Relaxed structures: SnGe13

One point defect at a time was put into SnGe13: Ge vacancy (site 3 of 13); Ge vacancy (site 5 of 13); Ge vacancy (site 8 of 13). The perfect cell has 42 atoms. Its lattice was held, and the atoms relaxed.

SnGe13 (Cm), relaxed in PBEsol:
{"group": "Cm", "cell": {"a": 7.037, "b": 4.062, "c": 23.309, "beta": 95.77}, "sites": [["Ge", "2a", 0.0352, 0.5, 0.6056], ["Ge", "2a", 0.0705, 0.5, 0.7116], ["Ge", "2a", 0.1085, 0, 0.3252], ["Ge", "2a", 0.1437, 0, 0.4312], ["Ge", "2a", 0.2169, 0.5, 0.1505], ["Ge", "2a", 0.2486, 0, 0.7459], ["Ge", "2a", 0.2839, 0, 0.8519], ["Ge", "2a", 0.3218, 0.5, 0.4655], ["Ge", "2a", 0.3572, 0.5, 0.5715], ["Ge", "2a", 0.3951, 0, 0.1849], ["Ge", "2a", 0.4304, 0, 0.2909], ["Ge", "2a", 0.4621, 0.5, 0.8865], ["Ge", "2a", 0.4972, 0.5, 0.9918], ["Sn", "2a", 0.1789, 0.5, 0.0368]]}

A neutral Ge vacancy (site 3 of 13) in SnGe13 (Cm), 42-atom cell, relaxed in PBEsol:
41
Lattice="0.0003 7.0363 -0.0002 6.094 3.5184 -0.0003 -2.0303 -1.1722 -23.191" pbc="T T T"
Ge 0.025 2.36 -23.107
Ge 4.064 2.356 -23.109
Ge 2.041 5.859 -23.109
Ge -0.005 2.343 -20.643
Ge 2.033 5.876 -20.644
Ge 4.074 9.377 -20.644
Ge 0.001 0.002 -19.807
Ge 2.035 3.521 -19.829
Ge 4.065 7.036 -19.808
Ge -0.001 0.001 -17.326
Ge 2.033 3.519 -17.34
Ge 4.063 7.035 -17.326
Ge 2.032 1.175 -16.507
Ge 0.002 4.69 -16.507
Ge 4.061 4.69 -16.496
Ge 2.029 1.173 -14.026
Ge -0.001 4.689 -14.026
Ge 4.059 4.689 -14.011
Ge 0.002 2.347 -13.191
Ge 2.023 5.866 -13.191
Ge 4.061 9.374 -13.191
Ge 0.004 2.348 -10.709
Ge 2.016 5.867 -10.709
Ge 4.058 9.367 -10.709
Ge -0.029 0.011 -9.873
Ge 2.049 3.528 -9.88
Ge 4.058 7.006 -9.873
Ge -0.059 0.025 -7.387
Ge 2.076 3.544 -7.395
Ge 4.055 6.973 -7.387
Ge 2.024 1.17 -6.656
Ge -0.006 4.686 -6.656
Ge 4.051 4.684 -6.262
Ge 2.034 1.178 -4.191
Ge 0.006 4.691 -4.191
Ge -0.317 2.162 -3.727
Ge 4.07 2.72 -3.745
Ge 2.36 5.683 -3.745
Sn 0.007 2.349 -1.056
Sn 4.075 2.361 -1.068
Sn 2.051 5.866 -1.068

A neutral Ge vacancy (site 3 of 13) in SnGe13 (Cm), 42-atom cell, relaxed in r2SCAN:
41
Lattice="-0.0014 7.0378 0.0033 6.0928 3.5177 0.0065 -2.0495 -1.1833 -23.2209" pbc="T T T"
Ge 0.001 2.347 -23.12
Ge 4.05 2.34 -23.122
Ge 2.019 5.857 -23.122
Ge -0.017 2.336 -20.657
Ge 2.018 5.869 -20.656
Ge 4.059 9.37 -20.653
Ge -0.012 -0.005 -19.825
Ge 2.021 3.513 -19.84
Ge 4.05 7.029 -19.818
Ge 2.02 3.512 -17.352
Ge -0.013 -0.006 -17.342
Ge 4.05 7.029 -17.336
Ge 2.019 1.168 -16.524
Ge -0.011 4.684 -16.524
Ge 4.048 4.684 -16.509
Ge 2.017 1.166 -14.041
Ge -0.014 4.683 -14.041
Ge 4.047 4.683 -14.021
Ge -0.009 2.341 -13.216
Ge 2.009 5.861 -13.212
Ge 4.047 9.367 -13.208
Ge -0.007 2.342 -10.729
Ge 2.003 5.863 -10.724
Ge 4.045 9.36 -10.721
Ge -0.042 0.006 -9.906
Ge 2.038 3.523 -9.911
Ge 4.045 6.998 -9.9
Ge -0.045 0.004 -7.412
Ge 2.035 3.521 -7.421
Ge 4.042 6.996 -7.406
Ge 2.013 1.165 -6.671
Ge -0.017 4.68 -6.671
Ge 4.034 4.675 -6.412
Ge 2.029 1.176 -4.219
Ge 0.001 4.689 -4.219
Ge -0.226 2.216 -3.675
Ge 4.067 2.619 -3.702
Ge 2.269 5.732 -3.702
Sn 0 2.346 -1.001
Sn 4.072 2.369 -1.016
Sn 2.055 5.861 -1.016

A neutral Ge vacancy (site 5 of 13) in SnGe13 (Cm), 42-atom cell, relaxed in PBEsol:
41
Lattice="0.0003 7.0363 -0.0002 6.094 3.5184 -0.0003 -2.0303 -1.1722 -23.191" pbc="T T T"
Ge 2.042 5.87 -23.084
Ge 4.069 9.383 -23.05
Ge 0.004 2.35 -23.05
Ge 0 2.348 -20.584
Ge 2.035 5.866 -20.607
Ge 4.065 9.381 -20.584
Ge 2.033 3.523 -19.768
Ge 0.005 7.035 -19.768
Ge 4.062 7.036 -19.753
Ge 2.028 3.519 -17.284
Ge -0.001 7.033 -17.284
Ge 4.057 7.033 -17.261
Ge 2.02 1.177 -16.444
Ge 0.004 4.693 -16.446
Ge 4.061 4.679 -16.444
Ge 2.007 1.178 -13.957
Ge 0.005 4.694 -13.959
Ge 4.055 4.667 -13.957
Ge -0.039 2.359 -13.117
Ge 2.052 5.876 -13.128
Ge 4.055 9.341 -13.118
Ge -0.074 2.374 -10.626
Ge 2.079 5.891 -10.64
Ge 4.051 9.303 -10.626
Ge 2.022 3.514 -9.928
Ge -0.009 7.03 -9.928
Ge 4.043 7.025 -9.447
Ge 2.038 3.526 -7.474
Ge 0.01 7.038 -7.474
Ge -0.257 4.543 -6.966
Ge 4.076 5.004 -6.987
Ge 2.309 8.064 -6.987
Ge -0.018 4.681 -4.464
Ge 4.073 4.734 -4.477
Ge 2.074 8.196 -4.477
Ge 0.02 2.346 -3.624
Ge 4.073 2.363 -3.624
Ge 2.037 5.867 -3.621
Sn 0.018 2.339 -0.953
Sn 4.066 2.365 -0.953
Sn 2.028 5.862 -0.951

A neutral Ge vacancy (site 5 of 13) in SnGe13 (Cm), 42-atom cell, relaxed in r2SCAN:
41
Lattice="-0.0014 7.0378 0.0033 6.0928 3.5177 0.0065 -2.0495 -1.1833 -23.2209" pbc="T T T"
Ge -0.015 2.339 -23.062
Ge 2.02 5.859 -23.082
Ge 4.047 9.374 -23.055
Ge -0.016 2.339 -20.6
Ge 2.017 5.857 -20.612
Ge 4.046 9.373 -20.593
Ge 2.015 3.513 -19.781
Ge -0.014 7.028 -19.781
Ge 4.045 7.028 -19.764
Ge 2.014 3.51 -17.299
Ge -0.017 7.027 -17.299
Ge 4.044 7.027 -17.277
Ge 2.007 1.168 -16.47
Ge -0.011 4.686 -16.471
Ge 4.045 4.673 -16.467
Ge 2 1.17 -13.984
Ge -0.008 4.688 -13.985
Ge 4.044 4.665 -13.98
Ge -0.047 2.351 -13.163
Ge 2.037 5.868 -13.167
Ge 4.042 9.34 -13.157
Ge -0.055 2.353 -10.67
Ge 2.038 5.869 -10.679
Ge 4.039 9.332 -10.664
Ge 2.01 3.509 -9.946
Ge -0.02 7.025 -9.946
Ge 4.03 7.019 -9.64
Ge 2.027 3.52 -7.499
Ge -0.001 7.034 -7.499
Ge 4.063 4.929 -6.95
Ge 2.237 8.093 -6.95
Ge -0.197 4.579 -6.928
Ge -0.02 4.681 -4.433
Ge 4.067 4.731 -4.444
Ge 2.067 8.195 -4.444
Ge 0.013 2.344 -3.6
Ge 4.067 2.358 -3.597
Ge 2.034 5.867 -3.591
Sn 0.015 2.342 -0.925
Sn 4.067 2.36 -0.922
Sn 2.029 5.864 -0.918

A neutral Ge vacancy (site 8 of 13) in SnGe13 (Cm), 42-atom cell, relaxed in PBEsol:
41
Lattice="0.0003 7.0363 -0.0002 6.094 3.5184 -0.0003 -2.0303 -1.1722 -23.191" pbc="T T T"
Ge 0.003 2.342 -22.974
Ge 2.03 5.868 -22.975
Ge 4.058 2.343 -22.943
Ge -0.003 2.341 -20.504
Ge 4.054 2.341 -20.466
Ge 2.026 5.863 -20.504
Ge 0.005 0.003 -19.66
Ge 2.012 3.525 -19.658
Ge 4.059 7.016 -19.658
Ge -0.006 -0.003 -17.17
Ge 2.014 3.518 -17.167
Ge 4.054 7.022 -17.167
Ge 2.051 1.184 -16.324
Ge 4.054 4.648 -16.312
Ge -0.042 4.705 -16.311
Ge 2.281 1.317 -13.821
Ge 4.055 4.387 -13.8
Ge -0.267 4.836 -13.8
Ge -0.003 2.341 -13.311
Ge 2.026 5.863 -13.311
Ge 4.083 2.357 -11.37
Ge 0.011 2.351 -10.862
Ge 2.042 5.87 -10.863
Ge -0.046 -0.027 -10.161
Ge 2.11 3.49 -10.174
Ge 4.077 7.119 -10.174
Ge -0.023 -0.013 -7.67
Ge 2.072 3.503 -7.678
Ge 4.07 7.079 -7.679
Ge 2.026 1.17 -6.841
Ge 0.026 4.686 -6.844
Ge 4.071 4.716 -6.844
Ge 2.026 1.17 -4.351
Ge 0.013 4.685 -4.353
Ge 4.065 4.705 -4.353
Ge 0.004 2.345 -3.511
Ge 4.068 2.349 -3.54
Ge 2.033 5.867 -3.511
Sn 4.067 2.348 -0.863
Sn -0.001 2.337 -0.841
Sn 2.023 5.867 -0.841

A neutral Ge vacancy (site 8 of 13) in SnGe13 (Cm), 42-atom cell, relaxed in r2SCAN:
41
Lattice="-0.0014 7.0378 0.0033 6.0928 3.5177 0.0065 -2.0495 -1.1833 -23.2209" pbc="T T T"
Ge -0.019 2.332 -23.008
Ge 4.038 2.331 -22.983
Ge 2.009 5.856 -23.005
Ge -0.021 2.332 -20.542
Ge 4.037 2.331 -20.511
Ge 2.007 5.853 -20.538
Ge -0.015 -0.008 -19.706
Ge 1.997 3.513 -19.7
Ge 4.04 7.011 -19.697
Ge -0.022 -0.013 -17.22
Ge 1.999 3.509 -17.211
Ge 4.037 7.015 -17.208
Ge 2.033 1.173 -16.379
Ge 4.038 4.64 -16.362
Ge -0.057 4.697 -16.365
Ge 2.203 1.272 -13.885
Ge 4.044 4.449 -13.856
Ge -0.22 4.798 -13.859
Ge -0.014 2.336 -13.311
Ge 2.015 5.857 -13.308
Ge 4.075 2.353 -11.197
Ge 0.003 2.346 -10.866
Ge 2.032 5.867 -10.863
Ge -0.028 -0.016 -10.141
Ge 2.072 3.5 -10.149
Ge 4.066 7.082 -10.146
Ge -0.024 -0.014 -7.652
Ge 2.062 3.504 -7.656
Ge 4.064 7.071 -7.653
Ge 2.022 1.167 -6.833
Ge 0.015 4.685 -6.835
Ge 4.063 4.708 -6.831
Ge 2.024 1.169 -4.346
Ge 0.007 4.687 -4.347
Ge 4.061 4.701 -4.343
Ge 0 2.345 -3.512
Ge 4.063 2.346 -3.531
Ge 2.029 5.866 -3.509
Sn 4.064 2.346 -0.856
Sn -0.002 2.34 -0.842
Sn 2.024 5.866 -0.839
